Sr2ZrTiO6 (P4/m)

This crystal was built from SrHfO3 (Pm-3m) by relaxing it anew from a structure of space group P4/mbm, then replacing Hf by Ti, then replacing 50% of the Ti by Zr in an ordered pattern.

Method
We optimised the atoms and lattice with plane-wave PBEsol in VASP, keeping the symmetry. We then ran G0W0@PBE (VASP) on the result. For comparison we relaxed it with the machine-learned potential MACE-MPA-0+D3(BJ).

Computing times, on virtual CPUs of a shared server
Method | k-points | One run
PBEsol (VASP) | 4×4×6 | not given
TPSS (Quantum ESPRESSO) | 4×4×6 | 4.2 min on 6 CPUs
HSE06 (VASP) | 3×3×3 | not given
G0W0@PBE (VASP) | 2×2×3 | not given
MACE-MPA-0+D3(BJ) | n/a | under 1 s on 1 CPU
One run is the wall time to compute the 10-atom cell from scratch, at fixed geometry with those k-points, plus any analysis of its bands, orbitals and charges, which differs between methods.

A machine-learned potential finds that this structure, once disturbed, distorts and gains at least 16 meV per atom. The G0W0@PBE k-mesh misses a band edge, which was reached by a step of 0.25 eV along the PBEsol bands.

Structure
data_Sr2ZrTiO6
_symmetry_space_group_name_H-M 'P4/m'
_symmetry_Int_Tables_number 83
_cell_length_a 5.613
_cell_length_b 5.613
_cell_length_c 4.074
_cell_angle_alpha 90
_cell_angle_beta 90
_cell_angle_gamma 90
loop_
_atom_site_label
_atom_site_fract_x
_atom_site_fract_y
_atom_site_fract_z
O1 0.2155 0.3008 0.5
O2 0 0 0
O3 0.5 0.5 0
Sr1 0 0.5 0
Zr1 0 0 0.5
Ti1 0.5 0.5 0.5

Properties
Method | Band gap (eV) | Formation energy (eV/atom) | Volume per atom (Å³) | Bulk modulus (GPa)
PBEsol | 2.33 | −3.318 | 12.83 | 166
G0W0@PBE | 3.95 | n/a | n/a | n/a
MACE-MPA-0+D3(BJ) | n/a | −3.407 | 13.09 | 164

In PBEsol the gap is indirect; the valence edge is mainly O p; the conduction edge is mainly Ti d and Zr d.

Experiment
A sample of this composition has been made, with a cell that fits Pm-3m (Rendón-Angeles et al., 2026).

Stability
At 0 K, PBEsol finds it unstable, with imaginary vibration at the zone centre (down to 261i cm⁻¹).